Relaxed structures: NdPd2Si2

The amount of Zn in strained NdPd2Si2 was varied, by putting it in place of one Pd atom in cells of 25 and 10 atoms. In each cell the atoms and the lattice normal to the strained plane relaxed.

NdPd2Si2 (I4/mmm), under +1.6% of biaxial strain in the (001) plane, spin-polarized, relaxed in PBEsol (VASP):
{"group": "I4/mmm", "cell": {"a": 4.203, "c": 9.884}, "sites": [["Nd", "2a", 0, 0, 0], ["Pd", "4d", 0, 0.5, 0.25], ["Si", "4e", 0, 0, 0.3802]]}

Zn substituting for Pd in NdPd2Si2 (I4/mmm), under +1.6% of biaxial strain in the (001) plane, 25% Zn, spin-polarized, relaxed in PBEsol (VASP):
10
Lattice="2.1016 -2.1016 4.9542 -2.1016 2.1016 4.9542 -4.2032 -4.2032 0" pbc="T T T"
Nd -0.011 -0.011 0
Si -2.13 -2.104 1.177
Pd -2.102 -4.203 2.477
Pd -4.203 -2.102 2.477
Zn 0 -2.102 2.477
Pd -2.102 0 2.477
Si -4.2 -4.175 3.778
Nd -2.09 -2.09 4.954
Si -4.175 -4.2 6.131
Si -2.104 -2.13 8.732
